Relaxed structures: V

In pure V, one V atom in 32 was replaced by Ti or Bi. All runs used one cell of 32 atoms, in which the atoms and the lattice relaxed.

V (Im-3m), relaxed in r2SCAN+D3(BJ)-ATM+SOC:
{"group": "Im-3m", "cell": {"a": 2.971}, "sites": [["V", "2a", 0, 0, 0]]}

Ti substituting for V in V (Im-3m), 1 in 32, relaxed in r2SCAN:
{"group": "Fm-3m", "cell": {"a": 11.963}, "sites": [["Ti", "4a", 0, 0, 0], ["V", "4b", 0, 0, 0.5], ["V", "8c", 0.25, 0.25, 0.25], ["V", "24d", 0, 0.25, 0.25], ["V", "24e", 0, 0, 0.2497], ["V", "32f", 0.1242, 0.1242, 0.3758], ["V", "32f", 0.128, 0.128, 0.128]]}

Ti substituting for V in V (Im-3m), 1 in 32, relaxed in PBEsol:
{"group": "Fm-3m", "cell": {"a": 11.863}, "sites": [["Ti", "4a", 0, 0, 0], ["V", "4b", 0, 0, 0.5], ["V", "8c", 0.25, 0.25, 0.25], ["V", "24d", 0, 0.25, 0.25], ["V", "24e", 0, 0, 0.2499], ["V", "32f", 0.1243, 0.1243, 0.3757], ["V", "32f", 0.1277, 0.1277, 0.1277]]}

Ti substituting for V in V (Im-3m), 1 in 32, relaxed in r2SCAN+D3(BJ)-ATM+SOC:
{"group": "Fm-3m", "cell": {"a": 11.916}, "sites": [["Ti", "4a", 0, 0, 0], ["V", "4b", 0, 0, 0.5], ["V", "8c", 0.25, 0.25, 0.25], ["V", "24d", 0, 0.25, 0.25], ["V", "24e", 0, 0, 0.2496], ["V", "32f", 0.1242, 0.1242, 0.3758], ["V", "32f", 0.128, 0.128, 0.128]]}

Ti substituting for V in V (Im-3m), 1 in 32, relaxed in HSE06:
{"group": "Fm-3m", "cell": {"a": 11.899}, "sites": [["Ti", "4a", 0, 0, 0], ["V", "4b", 0, 0, 0.5], ["V", "8c", 0.25, 0.25, 0.25], ["V", "24d", 0, 0.25, 0.25], ["V", "24e", 0, 0, 0.2497], ["V", "32f", 0.1232, 0.1232, 0.3768], ["V", "32f", 0.1293, 0.1293, 0.1293]]}

Bi substituting for V in V (Im-3m), 1 in 32, relaxed in r2SCAN:
{"group": "Fm-3m", "cell": {"a": 12.028}, "sites": [["Bi", "4a", 0, 0, 0], ["V", "4b", 0, 0, 0.5], ["V", "8c", 0.25, 0.25, 0.25], ["V", "24d", 0, 0.25, 0.25], ["V", "24e", 0, 0, 0.2539], ["V", "32f", 0.1238, 0.1238, 0.3762], ["V", "32f", 0.1324, 0.1324, 0.1324]]}

Bi substituting for V in V (Im-3m), 1 in 32, relaxed in PBEsol:
{"group": "Fm-3m", "cell": {"a": 11.932}, "sites": [["Bi", "4a", 0, 0, 0], ["V", "4b", 0, 0, 0.5], ["V", "8c", 0.25, 0.25, 0.25], ["V", "24d", 0, 0.25, 0.25], ["V", "24e", 0, 0, 0.2538], ["V", "32f", 0.1237, 0.1237, 0.3763], ["V", "32f", 0.1322, 0.1322, 0.1322]]}

Bi substituting for V in V (Im-3m), 1 in 32, relaxed in r2SCAN+D3(BJ)-ATM+SOC:
{"group": "Fm-3m", "cell": {"a": 11.981}, "sites": [["Bi", "4a", 0, 0, 0], ["V", "4b", 0, 0, 0.5], ["V", "8c", 0.25, 0.25, 0.25], ["V", "24d", 0, 0.25, 0.25], ["V", "24e", 0, 0, 0.2537], ["V", "32f", 0.1237, 0.1237, 0.3763], ["V", "32f", 0.1324, 0.1324, 0.1324]]}

Bi substituting for V in V (Im-3m), 1 in 32, relaxed in HSE06:
{"group": "Fm-3m", "cell": {"a": 11.964}, "sites": [["Bi", "4a", 0, 0, 0], ["V", "4b", 0, 0, 0.5], ["V", "8c", 0.25, 0.25, 0.25], ["V", "24d", 0, 0.25, 0.25], ["V", "24e", 0, 0, 0.2555], ["V", "32f", 0.1233, 0.1233, 0.3767], ["V", "32f", 0.1329, 0.1329, 0.1329]]}
